Relaxed structures: ZnSiN2

In ZnSiN2, a fraction x of the Zn atoms was replaced by Mg. Every composition used one cell of 16 atoms with 4 of these sites, and the atoms and the lattice relaxed.

ZnSiN2 (I-42d), relaxed in HSE06 (VASP):
{"group": "I-42d", "cell": {"a": 4.451, "c": 8.286}, "sites": [["N", "8d", 0.192, 0.25, 0.625], ["Si", "4b", 0, 0, 0.5], ["Zn", "4a", 0, 0, 0]]}

MgZn3Si4N8 (C2), relaxed in PBEsol (VASP) (doubtful: it relaxed to a cell whose proportions differ from the given one's by over 8%):
{"group": "C2", "cell": {"a": 6.314, "b": 8.286, "c": 6.315, "beta": 90.01}, "sites": [["Mg", "2b", 0, 0.9995, 0.5], ["N", "4c", 0.0274, 0.1253, 0.779], ["N", "4c", 0.0278, 0.6254, 0.2777], ["N", "4c", 0.2208, 0.3738, 0.5289], ["N", "4c", 0.2225, 0.8755, 0.0264], ["Si", "2a", 0, 0.0011, 0], ["Si", "2b", 0, 0.4989, 0.5], ["Si", "4c", 0.2485, 0.25, 0.7517], ["Zn", "2a", 0, 0.5007, 0], ["Zn", "4c", 0.2491, 0.25, 0.2495]]}

MgZn3Si4N8 (C2), relaxed in r2SCAN (VASP):
{"group": "C2", "cell": {"a": 6.324, "b": 8.253, "c": 6.323, "beta": 90.0}, "sites": [["Mg", "2a", 0, 0.5005, 0], ["N", "4c", 0.0289, 0.375, 0.7205], ["N", "4c", 0.029, 0.8745, 0.2211], ["N", "4c", 0.2203, 0.1256, 0.9703], ["N", "4c", 0.2213, 0.6245, 0.4721], ["Si", "2a", 0, 0.001, 0], ["Si", "2b", 0, 0.499, 0.5], ["Si", "4c", 0.2487, 0.2499, 0.7488], ["Zn", "2b", 0, 0.9996, 0.5], ["Zn", "4c", 0.249, 0.2504, 0.2508]]}

MgZnSi2N4 (I-4), relaxed in HSE06 (VASP):
{"group": "I-4", "cell": {"a": 4.508, "c": 8.172}, "sites": [["Mg", "2d", 0, 0.5, 0.75], ["N", "8g", 0.1895, 0.7494, 0.1247], ["Si", "2a", 0, 0, 0], ["Si", "2c", 0, 0.5, 0.25], ["Zn", "2b", 0, 0, 0.5]]}

Mg3ZnSi4N8 (C2), relaxed in PBEsol (VASP) (doubtful: it relaxed to a cell whose proportions differ from the given one's by over 8%):
{"group": "C2", "cell": {"a": 6.435, "b": 8.128, "c": 6.435, "beta": 90.0}, "sites": [["Mg", "2a", 0, 0.5011, 0], ["Mg", "4c", 0.2483, 0.25, 0.2534], ["N", "4c", 0.0299, 0.8747, 0.2209], ["N", "4c", 0.0308, 0.3761, 0.7201], ["N", "4c", 0.2195, 0.1259, 0.9701], ["N", "4c", 0.2215, 0.6233, 0.4691], ["Si", "2a", 0, 0.0011, 0], ["Si", "2b", 0, 0.4989, 0.5], ["Si", "4c", 0.2486, 0.25, 0.7495], ["Zn", "2b", 0, 0.9989, 0.5]]}

Mg3ZnSi4N8 (C2), relaxed in r2SCAN (VASP):
{"group": "C2", "cell": {"a": 6.423, "b": 8.119, "c": 6.422, "beta": 90.0}, "sites": [["Mg", "2a", 0, 0.501, 0], ["Mg", "4c", 0.2485, 0.25, 0.253], ["N", "4c", 0.0302, 0.8744, 0.2199], ["N", "4c", 0.0311, 0.3759, 0.7197], ["N", "4c", 0.2192, 0.1257, 0.9698], ["N", "4c", 0.2204, 0.6239, 0.4689], ["Si", "2a", 0, 0.001, 0], ["Si", "2b", 0, 0.499, 0.5], ["Si", "4c", 0.2488, 0.25, 0.7497], ["Zn", "2b", 0, 0.9993, 0.5]]}

MgSiN2 (I-42d), relaxed in HSE06 (VASP):
{"group": "I-42d", "cell": {"a": 4.589, "c": 7.985}, "sites": [["Mg", "4a", 0, 0, 0], ["N", "8d", 0.187, 0.25, 0.625], ["Si", "4b", 0, 0, 0.5]]}
